VW2NbS8 (P3m1)

The starting structure is that of WS2 (P6_3/mmc), with 1/4 of the W replaced by V and 1/4 of the W replaced by Nb in one ordered arrangement.

Method
Structure relaxed by PBE+D3(BJ) in the program VASP.

Computing times, on virtual CPUs of a shared server
Method | k-points | One run
PBE+D3(BJ) (VASP) | 11×11×1 | 3.9 min on 6 CPUs
One run is the wall time to compute the 12-atom cell from scratch, at fixed geometry with those k-points, plus any analysis of its bands, orbitals and charges, which differs between methods.

The density of states is a broadened average over interpolated bands, and can be 20% or more from the value at the Fermi level itself. The formation energy's elemental references include the S8 molecule. The spins were started parallel, and another order may lie lower. The k-mesh alone can make changes of about 3% in the density of states, so its trend here is hardly resolved. A review of the runs doubts the density of states, as the average over energy may be far from the value at the Fermi level itself, and can even change the other way.

Properties
Formation energy (eV/atom): PBE+D3(BJ) gives −1.000
Spin moment per atom (μB): PBE+D3(BJ) gives 0.08
Volume per atom (Å³): PBE+D3(BJ) gives 17.47
Density of states within 0.4 eV of E_F (states/eV per atom): PBE+D3(BJ) gives 0.30

It has no band gap in PBE+D3(BJ), and the states at the Fermi level are mainly Nb d, V d and S p.

Structure
The crystal is trigonal (P3m1). Its primitive cell in extended XYZ format, in Å:
12
Lattice="1.5934 2.7599 0 -3.1869 0 0 0 0 23.8402" pbc="T T T"
S 0 1.84 7.372
S -1.593 0.92 1.316
S 0 1.84 10.495
S -1.593 0.92 4.525
S 0 1.84 19.395
S -1.593 0.92 13.4
S 0 1.84 22.334
S -1.593 0.92 16.523
V -1.593 0.92 20.868
Nb 0 1.84 2.917
W -1.593 0.92 8.934
W 0 1.84 14.962